Relaxed structures: Sc4SeTe5

In Sc4SeTe5 at 4 GPa, every Sc atom was replaced by Ga or Bi. Each began in the structure of Sc4SeTe5, and the atoms and the lattice relaxed at 4 GPa within its symmetry.

Sc4SeTe5 (Cm), at 4 GPa, relaxed in vdW-DF2 (SIESTA):
{"group": "Cm", "cell": {"a": 15.011, "b": 3.893, "c": 9.998, "beta": 97.65}, "sites": [["Sc", "2a", 0.066, 0, 0.8231], ["Sc", "2a", 0.1943, 0, 0.2032], ["Sc", "2a", 0.3107, 0.5, 0.7748], ["Sc", "2a", 0.4425, 0.5, 0.1928], ["Se", "2a", 0.1333, 0.5, 0.9918], ["Te", "2a", 0.0625, 0.5, 0.3296], ["Te", "2a", 0.1877, 0, 0.6375], ["Te", "2a", 0.311, 0.5, 0.3621], ["Te", "2a", 0.3468, 0, 0.0113], ["Te", "2a", 0.4451, 0, 0.6738]]}

Ga4SeTe5 (Cm), at 4 GPa, relaxed in vdW-DF2 (SIESTA) (doubtful: the result may have an error that comes from the set-up or the analysis):
{"group": "Cm", "cell": {"a": 15.903, "b": 4.09, "c": 9.04, "beta": 95.64}, "sites": [["Ga", "2a", 0.059, 0, 0.7967], ["Ga", "2a", 0.2324, 0, 0.166], ["Ga", "2a", 0.2575, 0.5, 0.8332], ["Ga", "2a", 0.444, 0.5, 0.2134], ["Se", "2a", 0.1284, 0.5, 0.0083], ["Te", "2a", 0.0459, 0.5, 0.3667], ["Te", "2a", 0.2004, 0, 0.6353], ["Te", "2a", 0.298, 0.5, 0.3623], ["Te", "2a", 0.3788, 0, 0.9815], ["Te", "2a", 0.4557, 0, 0.6367]]}

Bi4SeTe5 (Cm), at 4 GPa, relaxed in vdW-DF2 (SIESTA):
{"group": "Cm", "cell": {"a": 15.99, "b": 4.41, "c": 9.909, "beta": 94.09}, "sites": [["Bi", "2a", 0.0276, 0, 0.803], ["Bi", "2a", 0.2239, 0, 0.1945], ["Bi", "2a", 0.269, 0.5, 0.7989], ["Bi", "2a", 0.4753, 0.5, 0.2076], ["Se", "2a", 0.1409, 0.5, 0.9897], ["Te", "2a", 0.0702, 0.5, 0.3692], ["Te", "2a", 0.174, 0, 0.6224], ["Te", "2a", 0.3206, 0.5, 0.3752], ["Te", "2a", 0.3656, 0, 0.003], ["Te", "2a", 0.4328, 0, 0.6365]]}
